Relaxed structures: Os2PO5

A uniaxial stress strained Os2PO5 along [001]. Positive strain is tensile. The atoms and the rest of the lattice relaxed, so that the only stress is the imposed one.

Os2PO5 (I41/amd), relaxed in PBEsol (Quantum ESPRESSO):
{"group": "I4_1/amd", "origin": 2, "cell": {"a": 5.404, "c": 12.65}, "sites": [["O", "4a", 0, 0.25, 0.875], ["O", "16h", 0, 0.007, 0.3106], ["Os", "8c", 0, 0, 0], ["P", "4b", 0, 0.25, 0.375]]}

Os2PO5 (I41/amd), -1% uniaxial strain along [001], relaxed in r2SCAN (VASP):
{"group": "I4_1/amd", "origin": 2, "cell": {"a": 5.441, "c": 12.641}, "sites": [["O", "4a", 0, 0.25, 0.875], ["O", "16h", 0, 0.0133, 0.3096], ["Os", "8c", 0, 0, 0], ["P", "4b", 0, 0.25, 0.375]]}

Os2PO5 (I41/amd), -1% uniaxial strain along [001], relaxed in PBEsol (Quantum ESPRESSO):
{"group": "I4_1/amd", "origin": 2, "cell": {"a": 5.419, "c": 12.521}, "sites": [["O", "4a", 0, 0.25, 0.875], ["O", "16h", 0, 0.0079, 0.3098], ["Os", "8c", 0, 0, 0], ["P", "4b", 0, 0.25, 0.375]]}

Os2PO5 (I41/amd), -2% uniaxial strain along [001], relaxed in r2SCAN (VASP):
{"group": "I4_1/amd", "origin": 2, "cell": {"a": 5.455, "c": 12.514}, "sites": [["O", "4a", 0, 0.25, 0.875], ["O", "16h", 0, 0.0139, 0.3089], ["Os", "8c", 0, 0, 0], ["P", "4b", 0, 0.25, 0.375]]}

Os2PO5 (I41/amd), -2% uniaxial strain along [001], relaxed in PBEsol (Quantum ESPRESSO):
{"group": "I4_1/amd", "origin": 2, "cell": {"a": 5.434, "c": 12.395}, "sites": [["O", "4a", 0, 0.25, 0.875], ["O", "16h", 0, 0.0085, 0.3091], ["Os", "8c", 0, 0, 0], ["P", "4b", 0, 0.25, 0.375]]}

Os2PO5 (I41/amd), -3% uniaxial strain along [001], relaxed in r2SCAN (VASP):
{"group": "I4_1/amd", "origin": 2, "cell": {"a": 5.47, "c": 12.386}, "sites": [["O", "4a", 0, 0.25, 0.875], ["O", "16h", 0, 0.0144, 0.3082], ["Os", "8c", 0, 0, 0], ["P", "4b", 0, 0.25, 0.375]]}

Os2PO5 (I41/amd), -3% uniaxial strain along [001], relaxed in PBEsol (Quantum ESPRESSO):
{"group": "I4_1/amd", "origin": 2, "cell": {"a": 5.449, "c": 12.268}, "sites": [["O", "4a", 0, 0.25, 0.875], ["O", "16h", 0, 0.0091, 0.3085], ["Os", "8c", 0, 0, 0], ["P", "4b", 0, 0.25, 0.375]]}

Os2PO5 (I41/amd), -3% uniaxial strain along [001], other dimensions held, relaxed in r2SCAN (VASP):
{"group": "I4_1/amd", "origin": 2, "cell": {"a": 5.426, "c": 12.386}, "sites": [["O", "4a", 0, 0.25, 0.875], ["O", "16h", 0, 0.0141, 0.3081], ["Os", "8c", 0, 0, 0], ["P", "4b", 0, 0.25, 0.375]]}

Os2PO5 (I41/amd), -3% uniaxial strain along [001], other dimensions held, relaxed in PBEsol (Quantum ESPRESSO):
{"group": "I4_1/amd", "origin": 2, "cell": {"a": 5.405, "c": 12.268}, "sites": [["O", "4a", 0, 0.25, 0.875], ["O", "16h", 0, 0.0089, 0.3083], ["Os", "8c", 0, 0, 0], ["P", "4b", 0, 0.25, 0.375]]}
